Relaxed structures: Ge4SSe3

In Ge4SSe3 at 2 GPa, every Ge atom was replaced by Sn or Pb. Each began in the structure of Ge4SSe3, and the atoms and the lattice relaxed at 2 GPa within its symmetry.

Sn4SSe3 (Pm), at 2 GPa, relaxed in rev-vdW-DF2 (VASP):
{"group": "Pm", "cell": {"a": 4.301, "b": 4.128, "c": 11.359, "beta": 90.12}, "sites": [["S", "1b", 0.0173, 0.5, 0.3552], ["Se", "1a", 0.5179, 0, 0.1424], ["Se", "1a", 0.9753, 0, 0.6398], ["Se", "1b", 0.4739, 0.5, 0.8563], ["Sn", "1a", 0.6127, 0, 0.3831], ["Sn", "1a", 0.9166, 0, 0.8832], ["Sn", "1b", 0.0715, 0.5, 0.1254], ["Sn", "1b", 0.4148, 0.5, 0.6146]]}

Pb4SSe3 (Pm), at 2 GPa, relaxed in rev-vdW-DF2 (VASP):
{"group": "Pm", "cell": {"a": 4.273, "b": 4.268, "c": 12.124, "beta": 90.03}, "sites": [["Pb", "1a", 0.75, 0, 0.125], ["Pb", "1a", 0.75, 0, 0.625], ["Pb", "1b", 0.25, 0.5, 0.38], ["Pb", "1b", 0.25, 0.5, 0.8701], ["S", "1b", 0.25, 0.5, 0.625], ["Se", "1a", 0.75, 0, 0.3759], ["Se", "1a", 0.75, 0, 0.874], ["Se", "1b", 0.25, 0.5, 0.125]]}
